Computed properties of MgBeZn2Se4 (I-42m)

This crystal was modelled from MgCdZn2Se4 (I-42m) by replacing Cd by Be.

How was it computed?
VASP relaxed the cell in PBEsol, with PBE PAW potentials (Be, Mg, Zn, Se), a 450 eV cutoff, Gaussian smearing of 0.02 eV. That geometry also served for the hybrid M05-2X (VASP). A copy was also relaxed with the hybrid HSE06 (VASP) and the machine-learned potential MACE-MPA-0.

Computing times, on virtual CPUs of a shared AMD EPYC server
Method | k-points | One run
PBEsol (VASP) | 6×6×6 | 2 min on 1 CPU
M05-2X (VASP) | 4×4×4 | 8.5 min on 16 CPUs
HSE06 (VASP) | 3×3×3 | 2.6 min on 16 CPUs
MACE-MPA-0 | n/a | under 1 s on 1 CPU
One run is the wall time to compute the 8-atom cell from scratch, at fixed geometry with those k-points, plus any analysis of its bands, orbitals and charges, which differs between methods. Semilocal runs correct the energies, forces and stresses of HSE06 (VASP) for a coarse k-mesh, and a single run's time leaves them out.

M05-2X is a global hybrid meta-GGA of the Minnesota family, with many parameters that were fitted to molecules. M05-2X typically makes a semiconductor's gap 2.1 eV too wide. The HSE06 k-mesh is coarse, which can put its gap about 0.05 eV off.

Where are the atoms?
{"space_group": "I-42m (No. 121)", "abc_angstrom": [5.64, 5.64, 10.929], "angles": [90, 90, 90], "sites": [["Mg", "2a", 0, 0, 0], ["Zn", "4d", 0, 0.5, 0.25], ["Se", "8i", 0.2257, 0.2257, 0.3785], ["Be", "2b", 0, 0, 0.5]]}

Mg has 4 Se at 2.56 Å; Be has 4 Se at 2.24 Å; Zn has 4 Se at 2.45 Å.

What does the calculation predict?
Property | PBEsol | HSE06 | MACE-MPA-0 | M05-2X
Band gap (eV) | 2.04 | 3.15 | n/a | 5.62
Formation energy (eV/atom) | −0.820 | −1.005 | −0.856 | n/a
Volume per atom (Å³) | 21.72 | 22.14 | 22.76 | n/a
Bulk modulus (GPa) | 63 | n/a | 58 | n/a
Harmonic-mean electron mass (m_e) | 0.147 | 0.173 | n/a | n/a
Harmonic-mean hole mass (m_e) | 0.33 | 0.36 | n/a | n/a
Shear modulus (GPa) | 28 | n/a | 27 | n/a

In PBEsol the gap is direct; the valence edge is mainly Se p; the conduction edge is mainly Se s and Zn s.

What is known of its stability?
At 0 K, PBEsol finds no imaginary vibration at the zone centre.